Crystal record: GeMoF6 (R-3)

This crystal was derived from GeWF6 (R-3) by replacing W by Mo.

We optimised the atoms and lattice with plane-wave PBEsol in our DFT code, keeping the symmetry.

Computing times, on virtual CPUs of a shared AMD EPYC server
Method | k-points | One run
PBEsol (our DFT code) | 9×9×9 | 66 s on 1 CPU
r2SCAN (VASP) | 9×9×9 | not given
HSE06 (VASP) | 5×5×5 | not given
One run is the wall time to compute the 8-atom cell from scratch, at fixed geometry with those k-points, plus any analysis of its bands, orbitals and charges, which differs between methods.

A machine-learned potential finds that this structure, once disturbed, distorts and gains at least 11 meV per atom. PBEsol often misses the gap of magnetic compounds like this one. The density of states is a broadened average over interpolated bands, and can be 20% or more from the value at the Fermi level itself. Bulk GeMoF6 was computed with parallel spins. At its relaxed geometry under PBEsol, the lower of two antiparallel starts ends about 25 meV per magnetic atom higher, and no other order was tried.

The crystal is trigonal (R-3). Its primitive cell in POSCAR format:
GeMoF6
1.0
2.7551 1.5906 4.8368
-2.7551 1.5906 4.8368
0 -3.1813 4.8368
F Ge Mo
6 1 1
Direct
0.1573 0.3769 0.7311
0.8427 0.6231 0.2689
0.3769 0.7311 0.1573
0.6231 0.2689 0.8427
0.7311 0.1573 0.3769
0.2689 0.8427 0.6231
0 0 0
0.5 0.5 0.5

Property | PBEsol
Formation energy (eV/atom) | −2.226
Spin moment per atom (μB) | 0.25
Volume per atom (Å³) | 15.90
Bulk modulus (GPa) | 10
Density of states at E_F (states/eV per atom) | 0.88
Shear modulus (GPa) | 11
Debye temperature from elasticity (K) | 226
Highest phonon at Γ (cm⁻¹) | 582

It has no band gap in PBEsol, and the states at the Fermi level are mainly Mo d and F p. The hybrid HSE06 in our DFT code has no result, as its electronic state failed the program's own checks. The machine-learned potential MACE-MPA-0 has no result, as it relaxes the parent to another structure.

At 0 K, PBEsol finds no imaginary vibration at the zone centre.